Relaxed structures: V3Si

In V3Si, every V atom was replaced by Ti or Mn. Each began in the structure of V3Si, and the atoms and the lattice relaxed within its symmetry.

V3Si (Pm-3n), relaxed in PBEsol (GPAW):
{"group": "Pm-3n", "cell": {"a": 4.664}, "sites": [["Si", "2a", 0, 0, 0], ["V", "6c", 0, 0.5, 0.25]]}

V3Si (Pm-3n), relaxed in rev-vdW-DF2 (VASP):
{"group": "Pm-3n", "cell": {"a": 4.676}, "sites": [["Si", "2a", 0, 0, 0], ["V", "6c", 0, 0.5, 0.25]]}

V3Si (Pm-3n), relaxed in MS-B86bl (VASP):
{"group": "Pm-3n", "cell": {"a": 4.689}, "sites": [["Si", "2a", 0, 0, 0], ["V", "6c", 0, 0.5, 0.25]]}

Ti3Si (Pm-3n), relaxed in PBEsol (GPAW):
{"group": "Pm-3n", "cell": {"a": 4.941}, "sites": [["Si", "2a", 0, 0, 0], ["Ti", "6c", 0, 0.5, 0.25]]}

Ti3Si (Pm-3n), relaxed in rev-vdW-DF2 (VASP):
{"group": "Pm-3n", "cell": {"a": 4.967}, "sites": [["Si", "2a", 0, 0, 0], ["Ti", "6c", 0, 0.5, 0.25]]}

Ti3Si (Pm-3n), relaxed in MS-B86bl (VASP):
{"group": "Pm-3n", "cell": {"a": 5.011}, "sites": [["Si", "2a", 0, 0, 0], ["Ti", "6c", 0, 0.5, 0.25]]}

Mn3Si (Pm-3n), spin-polarized, relaxed in PBEsol (GPAW):
{"group": "Pm-3n", "cell": {"a": 4.41}, "sites": [["Mn", "6c", 0, 0.5, 0.25], ["Si", "2a", 0, 0, 0]]}

Mn3Si (Pm-3n), spin-polarized, relaxed in rev-vdW-DF2 (VASP):
{"group": "Pm-3n", "cell": {"a": 4.42}, "sites": [["Mn", "6c", 0, 0.5, 0.25], ["Si", "2a", 0, 0, 0]]}

Mn3Si (Pm-3n), spin-polarized, relaxed in MS-B86bl (VASP) (doubtful):
{"group": "Pm-3n", "cell": {"a": 4.408}, "sites": [["Mn", "6c", 0, 0.5, 0.25], ["Si", "2a", 0, 0, 0]]}

Ti3Si (Pm-3n), held on the lattice of V3Si, relaxed in PBEsol (GPAW):
{"group": "Pm-3n", "cell": {"a": 4.664}, "sites": [["Si", "2a", 0, 0, 0], ["Ti", "6c", 0, 0.5, 0.25]]}

Ti3Si (Pm-3n), held on the lattice of V3Si, relaxed in rev-vdW-DF2 (VASP):
{"group": "Pm-3n", "cell": {"a": 4.676}, "sites": [["Si", "2a", 0, 0, 0], ["Ti", "6c", 0, 0.5, 0.25]]}

Ti3Si (Pm-3n), held on the lattice of V3Si, relaxed in MS-B86bl (VASP):
{"group": "Pm-3n", "cell": {"a": 4.689}, "sites": [["Si", "2a", 0, 0, 0], ["Ti", "6c", 0, 0.5, 0.25]]}
